Crystal record: MnReGe2 (P21)

The starting structure is that of MnSi (P2_13), with Si replaced by Ge and half of the Mn replaced by Re in one ordered arrangement.

Structure relaxed by PBEsol in a DFT program. Also run on that structure: r2SCAN. Relaxed separately: the machine-learned potential SevenNet-l3i5.

Computing times, on virtual CPUs of a shared Intel Xeon (Granite Rapids) server
Method | k-points | One run
PBEsol | 8×8×8 | 78 s on 16 CPUs
r2SCAN | 8×8×8 | 12 min on 2 CPUs
SevenNet-l3i5 | n/a | under 1 s on 1 CPU
One run is the wall time to compute the 8-atom cell from scratch, at fixed geometry with those k-points, plus any analysis of its bands, orbitals and charges, which differs between methods.

The density of states is a broadened average over interpolated bands, and can be 20% or more from the value at the Fermi level itself. The formation energy's elemental references include antiferromagnetic fcc Mn. Bulk MnReGe2 was computed with parallel spins. At its relaxed geometry under PBEsol, the lower of two antiparallel starts ends about 20 meV per magnetic atom higher, and no other order was tried.

Monoclinic, P21 (No. 4), with a = 4.808 Å, b = 4.762 Å, c = 4.809 Å, β = 90.6°
Mn 2a (0.139, 0.864, 0.114)
Ge 2a (0.140, 0.657, 0.600), 2a (0.330, 0.346, 0.085)
Re 2a (0.374, 0.132, 0.612)

Property | Method and value
Formation energy (eV/atom) | PBEsol gives −0.056, SevenNet-l3i5 gives −0.059
Spin moment per atom (μB) | PBEsol gives 0.45, r2SCAN gives 0.73
Volume per atom (Å³) | PBEsol gives 13.76, SevenNet-l3i5 gives 14.53
Bulk modulus (GPa) | SevenNet-l3i5 gives 146
Density of states at E_F (states/eV per atom) | PBEsol gives 0.58, r2SCAN gives 0.52

It has no band gap in PBEsol, and the states at the Fermi level are mainly Mn d and Re d.

At 0 K, SevenNet-l3i5 finds no imaginary vibration in a supercell of 64 atoms.